Relaxed structures: HfGe

The crystal structure of HfGe was changed from Fm-3m to wurtzite, Cmcm or NiAs type. The composition was held, and the atoms and the lattice relaxed within each structure's symmetry.

HfGe (Fm-3m), relaxed in AM05 (Quantum ESPRESSO):
{"group": "Fm-3m", "cell": {"a": 5.359}, "sites": [["Ge", "4b", 0, 0, 0.5], ["Hf", "4a", 0, 0, 0]]}

HfGe (P63/mmc), started as wurtzite, relaxed in r2SCAN (our DFT code):
{"group": "P6_3/mmc", "cell": {"a": 4.613, "c": 5.309}, "sites": [["Ge", "2c", "1/3", "2/3", 0.25], ["Hf", "2d", "1/3", "2/3", 0.75]]}

HfGe (P63/mmc), started as wurtzite, relaxed in PBEsol (our DFT code):
{"group": "P6_3/mmc", "cell": {"a": 4.579, "c": 5.274}, "sites": [["Ge", "2c", "1/3", "2/3", 0.25], ["Hf", "2d", "1/3", "2/3", 0.75]]}

HfGe (P63/mmc), started as wurtzite, relaxed in AM05 (Quantum ESPRESSO):
{"group": "P6_3/mmc", "cell": {"a": 4.577, "c": 5.267}, "sites": [["Ge", "2c", "1/3", "2/3", 0.25], ["Hf", "2d", "1/3", "2/3", 0.75]]}

HfGe (P63/mmc), started as wurtzite, relaxed in MS2 (GPAW):
{"group": "P6_3/mmc", "cell": {"a": 4.581, "c": 5.273}, "sites": [["Ge", "2c", "1/3", "2/3", 0.25], ["Hf", "2d", "1/3", "2/3", 0.75]]}

HfGe (P63/mmc), started as wurtzite, relaxed in r2SCAN-L (VASP):
{"group": "P6_3/mmc", "cell": {"a": 4.605, "c": 5.316}, "sites": [["Ge", "2c", "1/3", "2/3", 0.25], ["Hf", "2d", "1/3", "2/3", 0.75]]}

HfGe (Cmcm), relaxed in AM05 (Quantum ESPRESSO):
{"group": "Cmcm", "cell": {"a": 3.705, "b": 9.957, "c": 3.83}, "sites": [["Ge", "4c", 0, 0.412, 0.75], ["Hf", "4c", 0, 0.1436, 0.75]]}

HfGe (Cmcm), relaxed in MS2 (GPAW):
{"group": "Cmcm", "cell": {"a": 3.709, "b": 9.971, "c": 3.838}, "sites": [["Ge", "4c", 0, 0.4119, 0.75], ["Hf", "4c", 0, 0.1436, 0.75]]}

HfGe (Cmcm), relaxed in r2SCAN-L (VASP):
{"group": "Cmcm", "cell": {"a": 3.749, "b": 10.024, "c": 3.871}, "sites": [["Ge", "4c", 0, 0.409, 0.75], ["Hf", "4c", 0, 0.1415, 0.75]]}

HfGe (P63/mmc), started as NiAs type, relaxed in r2SCAN (our DFT code):
{"group": "P6_3/mmc", "cell": {"a": 3.813, "c": 6.6}, "sites": [["Ge", "2c", "1/3", "2/3", 0.25], ["Hf", "2a", 0, 0, 0]]}

HfGe (P63/mmc), started as NiAs type, relaxed in PBEsol (our DFT code):
{"group": "P6_3/mmc", "cell": {"a": 3.757, "c": 6.622}, "sites": [["Ge", "2c", "1/3", "2/3", 0.25], ["Hf", "2a", 0, 0, 0]]}

HfGe (P63/mmc), started as NiAs type, relaxed in AM05 (Quantum ESPRESSO):
{"group": "P6_3/mmc", "cell": {"a": 3.745, "c": 6.628}, "sites": [["Ge", "2c", "1/3", "2/3", 0.25], ["Hf", "2a", 0, 0, 0]]}

HfGe (P63/mmc), started as NiAs type, relaxed in MS2 (GPAW):
{"group": "P6_3/mmc", "cell": {"a": 3.751, "c": 6.634}, "sites": [["Ge", "2c", "1/3", "2/3", 0.25], ["Hf", "2a", 0, 0, 0]]}

HfGe (P63/mmc), started as NiAs type, relaxed in r2SCAN-L (VASP):
{"group": "P6_3/mmc", "cell": {"a": 3.821, "c": 6.58}, "sites": [["Ge", "2c", "1/3", "2/3", 0.25], ["Hf", "2a", 0, 0, 0]]}
